Relaxed structures: In2Se

In In2Se, every Se atom was replaced by S or Te. Each began in the structure of In2Se, and the atoms and the lattice relaxed within its symmetry.

In2Se (P63/mmc), relaxed in r2SCAN (VASP):
{"group": "P6_3/mmc", "cell": {"a": 4.147, "c": 11.3}, "sites": [["In", "4f", "1/3", "2/3", 0.0933], ["Se", "2b", 0, 0, 0.25]]}

In2Se (P63/mmc), relaxed in PBEsol (Quantum ESPRESSO):
{"group": "P6_3/mmc", "cell": {"a": 4.048, "c": 11.319}, "sites": [["In", "4f", "1/3", "2/3", 0.0935], ["Se", "2b", 0, 0, 0.25]]}

In2Se (P63/mmc), relaxed in r2SCAN-L (VASP):
{"group": "P6_3/mmc", "cell": {"a": 4.184, "c": 11.397}, "sites": [["In", "4f", "1/3", "2/3", 0.0951], ["Se", "2b", 0, 0, 0.25]]}

In2Se (P63/mmc), relaxed in LDA (SIESTA):
{"group": "P6_3/mmc", "cell": {"a": 4.09, "c": 10.963}, "sites": [["In", "4f", "1/3", "2/3", 0.0903], ["Se", "2b", 0, 0, 0.25]]}

In2S (P63/mmc), unstable to distortion according to a learned potential, relaxed in r2SCAN (VASP):
{"group": "P6_3/mmc", "cell": {"a": 3.951, "c": 11.486}, "sites": [["In", "4f", "1/3", "2/3", 0.0989], ["S", "2b", 0, 0, 0.25]]}

In2S (P63/mmc), unstable to distortion according to a learned potential, relaxed in PBEsol (Quantum ESPRESSO):
{"group": "P6_3/mmc", "cell": {"a": 3.835, "c": 11.601}, "sites": [["In", "4f", "1/3", "2/3", 0.0997], ["S", "2b", 0, 0, 0.25]]}

In2S (P63/mmc), unstable to distortion according to a learned potential, relaxed in LDA (SIESTA):
{"group": "P6_3/mmc", "cell": {"a": 3.86, "c": 11.254}, "sites": [["In", "4f", "1/3", "2/3", 0.0967], ["S", "2b", 0, 0, 0.25]]}

In2Te (P63/mmc), relaxed in r2SCAN (VASP):
{"group": "P6_3/mmc", "cell": {"a": 4.455, "c": 11.188}, "sites": [["In", "4f", "1/3", "2/3", 0.0849], ["Te", "2b", 0, 0, 0.25]]}

In2Te (P63/mmc), relaxed in PBEsol (Quantum ESPRESSO):
{"group": "P6_3/mmc", "cell": {"a": 4.257, "c": 11.344}, "sites": [["In", "4f", "1/3", "2/3", 0.0839], ["Te", "2b", 0, 0, 0.25]]}

In2Te (P63/mmc), relaxed in r2SCAN-L (VASP):
{"group": "P6_3/mmc", "cell": {"a": 4.475, "c": 11.309}, "sites": [["In", "4f", "1/3", "2/3", 0.0863], ["Te", "2b", 0, 0, 0.25]]}

In2Te (P63/mmc), relaxed in LDA (SIESTA):
{"group": "P6_3/mmc", "cell": {"a": 4.297, "c": 11.026}, "sites": [["In", "4f", "1/3", "2/3", 0.0812], ["Te", "2b", 0, 0, 0.25]]}

In2Te (P63/mmc), held on the lattice of In2Se, relaxed in r2SCAN (VASP):
{"group": "P6_3/mmc", "cell": {"a": 4.15, "c": 11.302}, "sites": [["In", "4f", "1/3", "2/3", 0.082], ["Te", "2b", 0, 0, 0.25]]}

In2Te (P63/mmc), held on the lattice of In2Se, relaxed in PBEsol (Quantum ESPRESSO):
{"group": "P6_3/mmc", "cell": {"a": 4.047, "c": 11.322}, "sites": [["In", "4f", "1/3", "2/3", 0.0823], ["Te", "2b", 0, 0, 0.25]]}

In2Te (P63/mmc), held on the lattice of In2Se, relaxed in r2SCAN-L (VASP):
{"group": "P6_3/mmc", "cell": {"a": 4.184, "c": 11.389}, "sites": [["In", "4f", "1/3", "2/3", 0.0829], ["Te", "2b", 0, 0, 0.25]]}

In2Te (P63/mmc), held on the lattice of In2Se, relaxed in LDA (SIESTA):
{"group": "P6_3/mmc", "cell": {"a": 4.09, "c": 10.964}, "sites": [["In", "4f", "1/3", "2/3", 0.0797], ["Te", "2b", 0, 0, 0.25]]}
